Relaxed structures: GeSi2C2Sn

Shear strain was applied to GeSi2C2Sn between [1-100] and [11-20]. The strain is the decrease of the right angle between them, in hundredths of a radian. Indices refer to the conventional cell of the ordered crystal (P3m1). Only the atoms relaxed in the strained cells.

GeSi2C2Sn (P3m1), relaxed in PBEsol:
{"group": "P3m1", "cell": {"a": 3.471, "c": 8.839}, "sites": [["C", "1a", 0, 0, 0.0012], ["C", "1c", "2/3", "1/3", 0.6619], ["Ge", "1b", "1/3", "2/3", 0.327], ["Si", "1b", "1/3", "2/3", 0.0585], ["Si", "1c", "2/3", "1/3", 0.4511], ["Sn", "1a", 0, 0, 0.7503]]}

GeSi2C2Sn (P3m1), relaxed in r2SCAN+D3(BJ):
{"group": "P3m1", "cell": {"a": 3.489, "c": 8.763}, "sites": [["C", "1a", 0, 0, 0.0009], ["C", "1c", "2/3", "1/3", 0.6612], ["Ge", "1b", "1/3", "2/3", 0.3301], ["Si", "1b", "1/3", "2/3", 0.0613], ["Si", "1c", "2/3", "1/3", 0.4481], ["Sn", "1a", 0, 0, 0.7484]]}

GeSi2C2Sn (P3m1), +1.8% shear strain between [1-100] and [11-20], relaxed in r2SCAN:
6
Lattice="3.0492 1.7786 0 -3.0176 1.724 0 0 0 8.7908" pbc="T T T"
C 0 0.002 0.006
Si -0.997 1.738 0.539
Ge -0.995 1.731 2.905
Si 1.028 1.766 3.939
C 1.027 1.758 5.812
Sn 0 0.01 6.578

GeSi2C2Sn (P3m1), +1.8% shear strain between [1-100] and [11-20], relaxed in PBEsol:
6
Lattice="3.0214 1.7625 0 -2.9902 1.7083 0 0 0 8.8391" pbc="T T T"
C 0.032 3.47 0.01
Si -0.987 1.724 0.517
Ge -0.986 1.712 2.89
Si 1.017 1.754 3.988
C 1.018 1.742 5.851
Sn 0 0.011 6.632

GeSi2C2Sn (P3m1), +1.8% shear strain between [1-100] and [11-20], relaxed in r2SCAN+D3(BJ):
6
Lattice="3.0374 1.7718 0 -3.006 1.7174 0 0 0 8.7627" pbc="T T T"
C 0.001 0.002 0.008
Si -0.992 1.731 0.537
Ge -0.992 1.725 2.892
Si 1.023 1.759 3.927
C 1.023 1.751 5.794
Sn 0 0.01 6.558

GeSi2C2Sn (P3m1), +3.6% shear strain between [1-100] and [11-20], relaxed in r2SCAN:
6
Lattice="3.0649 1.8059 0 -3.0019 1.6967 0 0 0 8.7908" pbc="T T T"
C 0.003 0.004 0.006
Si -0.983 1.724 0.538
Ge -0.98 1.711 2.904
Si 1.044 1.782 3.94
C 1.043 1.766 5.812
Sn 0 0.02 6.579

GeSi2C2Sn (P3m1), +3.6% shear strain between [1-100] and [11-20], relaxed in PBEsol:
6
Lattice="3.037 1.7895 0 -2.9746 1.6813 0 0 0 8.8391" pbc="T T T"
C 0.064 3.469 0.01
Si -0.973 1.713 0.516
Ge -0.97 1.691 2.89
Si 1.033 1.77 3.988
C 1.033 1.748 5.851
Sn 0 0.022 6.633

GeSi2C2Sn (P3m1), +3.6% shear strain between [1-100] and [11-20], relaxed in r2SCAN+D3(BJ):
6
Lattice="3.0531 1.7989 0 -2.9903 1.6902 0 0 0 8.7627" pbc="T T T"
C 0.003 0.003 0.008
Si -0.979 1.717 0.535
Ge -0.977 1.704 2.891
Si 1.04 1.776 3.928
C 1.039 1.758 5.794
Sn 0 0.02 6.559

GeSi2C2Sn (P3m1), +5.4% shear strain between [1-100] and [11-20], relaxed in r2SCAN:
6
Lattice="3.0807 1.8332 0 -2.9861 1.6694 0 0 0 8.7908" pbc="T T T"
C 0.006 0.006 0.006
Si -0.972 1.709 0.535
Ge -0.965 1.69 2.903
Si 1.06 1.798 3.942
C 1.059 1.773 5.813
Sn 0.001 0.031 6.58

GeSi2C2Sn (P3m1), +5.4% shear strain between [1-100] and [11-20], relaxed in PBEsol:
6
Lattice="3.0527 1.8166 0 -2.9589 1.6542 0 0 0 8.8391" pbc="T T T"
C -2.955 1.652 0.01
Si -0.961 1.702 0.515
Ge -0.954 1.67 2.89
Si 1.05 1.785 3.989
C 1.049 1.755 5.851
Sn 0 0.032 6.633

GeSi2C2Sn (P3m1), +5.4% shear strain between [1-100] and [11-20], relaxed in r2SCAN+D3(BJ):
6
Lattice="3.0688 1.8261 0 -2.9746 1.663 0 0 0 8.7627" pbc="T T T"
C 0.006 0.004 0.008
Si -0.968 1.703 0.533
Ge -0.961 1.683 2.889
Si 1.056 1.792 3.931
C 1.055 1.765 5.795
Sn 0 0.031 6.561
